Relaxed structures: GaAl2AsSb2

One point defect at a time was put into GaAl2AsSb2: Al vacancy (site 1 of 4); Al interstitial; Ga interstitial. The perfect cell has 24 atoms. Its lattice was held, and the atoms relaxed.

GaAl2AsSb2 (P1), relaxed in PBE (GPAW):
24
Lattice="-2.4734 -4.291 6.9934 -2.4734 4.291 6.9934 -8.6496 2.1455 -6.9908" pbc="T T T"
Sb -8.626 2.145 -4.426
Al -9.859 0 -3.478
Sb -6.162 2.145 -0.883
Sb -9.889 0 -0.832
Sb -9.889 4.291 -0.832
Al -7.381 0 0.158
Al -7.381 4.291 0.158
Sb -3.734 -2.146 2.639
Sb -11.099 2.145 2.568
Sb -3.734 2.145 2.639
As -7.392 0 2.672
As -7.392 4.291 2.672
Al -8.556 -2.145 3.41
Al -8.556 2.146 3.41
Al -12.332 0 3.516
Al -5.041 0 3.561
Al -5.041 4.291 3.561
As -4.985 0 6.081
Sb -8.636 2.145 6.11
As -4.985 4.291 6.081
Ga -6.099 -2.145 6.941
Ga -2.613 0.001 6.902
Ga -6.099 2.146 6.941
Ga -2.613 4.292 6.902

A neutral Al vacancy (site 1 of 4) in GaAl2AsSb2 (P1), 24-atom cell, relaxed in PBE (GPAW):
23
Lattice="-2.4734 -4.291 6.9934 -2.4734 4.291 6.9934 -8.6496 2.1455 -6.9908" pbc="T T T"
Sb -8.727 2.349 -4.332
Sb -9.944 4.285 -1.193
Sb -9.905 0.001 -0.845
Sb -6.141 2.148 -0.836
Al -7.452 4.303 0.07
Al -7.393 -0.004 0.168
Sb -11.213 1.938 2.635
As -7.43 4.281 2.607
Sb -3.728 -2.149 2.653
As -7.382 0.011 2.683
Sb -3.496 2.144 2.784
Al -8.568 -2.139 3.425
Al -8.613 2.142 3.379
Al -12.294 4.284 3.476
Al -5.031 4.253 3.549
Al -5.006 0.034 3.573
As -4.975 -0.006 6.1
Sb -8.64 2.155 6.088
As -4.984 4.296 6.09
Ga -2.596 0.042 6.93
Ga -2.591 4.25 6.937
Ga -6.097 2.142 6.954
Ga -6.031 -2.142 7.053

A neutral Al interstitial in GaAl2AsSb2 (P1), 24-atom cell, relaxed in PBE (GPAW):
25
Lattice="-2.4734 -4.291 6.9934 -2.4734 4.291 6.9934 -8.6496 2.1455 -6.9908" pbc="T T T"
Sb -8.706 2.201 -4.441
As -2.66 0.022 -0.951
Sb -9.827 0.001 -0.887
Sb -6.264 2.158 -0.919
Sb -9.927 4.301 -0.901
Al -7.46 4.279 0.149
Al -7.37 0 0.17
Sb -11.18 2.101 2.538
Sb -3.907 -2.151 2.64
Sb -3.898 2.149 2.601
As -7.525 4.286 2.645
As -7.498 -0.004 2.659
Al -8.635 -2.148 3.393
Al -8.638 2.136 3.384
Al -1.326 -2.144 3.486
Al -1.392 2.15 3.456
Al -5.193 4.283 3.548
Al -5.168 0.002 3.557
As -5.111 -0.026 6.052
Sb -8.748 2.127 6.07
Ga -2.679 -4.169 6.799
Ga -2.66 -0.109 6.793
Ga -6.213 -2.148 6.902
Al -6.225 2.135 6.894
Ga -3.737 2.168 7.77

A neutral Ga interstitial in GaAl2AsSb2 (P1), 24-atom cell, relaxed in PBE (GPAW):
25
Lattice="-2.4734 -4.291 6.9934 -2.4734 4.291 6.9934 -8.6496 2.1455 -6.9908" pbc="T T T"
Sb -8.651 2.142 -4.451
Al -9.868 0.005 -3.458
Sb -6.125 2.108 -0.861
Sb -9.86 0 -0.833
Sb -9.899 4.296 -0.815
Al -7.386 -0.012 0.18
Al -7.342 4.288 0.223
Sb -11.116 2.164 2.544
Sb -3.727 -2.137 2.647
Sb -3.834 2.145 2.612
As -7.393 -0.011 2.678
As -7.35 4.289 2.7
Al -8.535 -2.203 3.398
Al -8.526 2.189 3.414
Al -1.341 2.151 3.476
Al -5.052 -0.022 3.572
Al -5.016 4.317 3.582
Ga -9.905 0.006 4.41
As -4.983 0 6.064
Sb -8.577 2.175 6.148
As -4.984 4.296 6.069
Ga -6.047 -2.145 6.927
Ga -2.619 -0.027 6.87
Ga -2.622 4.316 6.871
Ga -6.023 2.143 6.958
